Relaxed structures: ZrPdCo2Si4

In ZrPdCo2Si4 at 8 GPa, every Zr atom was replaced by Ti, Nb or Hf. Each began in the structure of ZrPdCo2Si4, and the atoms and the lattice relaxed at 8 GPa within its symmetry.

TiPdCo2Si4 (Pm), at 8 GPa, relaxed in PBEsol (VASP):
{"group": "Pm", "cell": {"a": 4.424, "b": 3.777, "c": 5.777, "beta": 93.01}, "sites": [["Co", "1a", 0.3685, 0, 0.5633], ["Co", "1b", 0.7422, 0.5, 0.469], ["Pd", "1a", 0.2078, 0, 0.0286], ["Si", "1a", 0.6976, 0, 0.2564], ["Si", "1a", 0.8577, 0, 0.6825], ["Si", "1b", 0.2016, 0.5, 0.7302], ["Si", "1b", 0.2255, 0.5, 0.3049], ["Ti", "1b", 0.6992, 0.5, 0.9652]]}

NbPdCo2Si4 (Pm), at 8 GPa, relaxed in PBEsol (VASP):
{"group": "Pm", "cell": {"a": 4.467, "b": 3.783, "c": 5.812, "beta": 94.26}, "sites": [["Co", "1a", 0.369, 0, 0.5634], ["Co", "1b", 0.7357, 0.5, 0.4677], ["Nb", "1b", 0.7087, 0.5, 0.9627], ["Pd", "1a", 0.2096, 0, 0.0322], ["Si", "1a", 0.6907, 0, 0.2585], ["Si", "1a", 0.8653, 0, 0.6754], ["Si", "1b", 0.2062, 0.5, 0.7327], ["Si", "1b", 0.2148, 0.5, 0.3075]]}

HfPdCo2Si4 (Pm), at 8 GPa, relaxed in PBEsol (VASP):
{"group": "Pm", "cell": {"a": 4.245, "b": 4.03, "c": 6.011, "beta": 92.53}, "sites": [["Co", "1a", 0.556, 0, 0.6569], ["Co", "1b", 0.2781, 0.5, 0.465], ["Hf", "1b", 0.314, 0.5, 0.9619], ["Pd", "1a", 0.8404, 0, 0.0455], ["Si", "1a", 0.0677, 0, 0.665], ["Si", "1a", 0.3657, 0, 0.2863], ["Si", "1b", 0.7752, 0.5, 0.656], ["Si", "1b", 0.8029, 0.5, 0.2634]]}
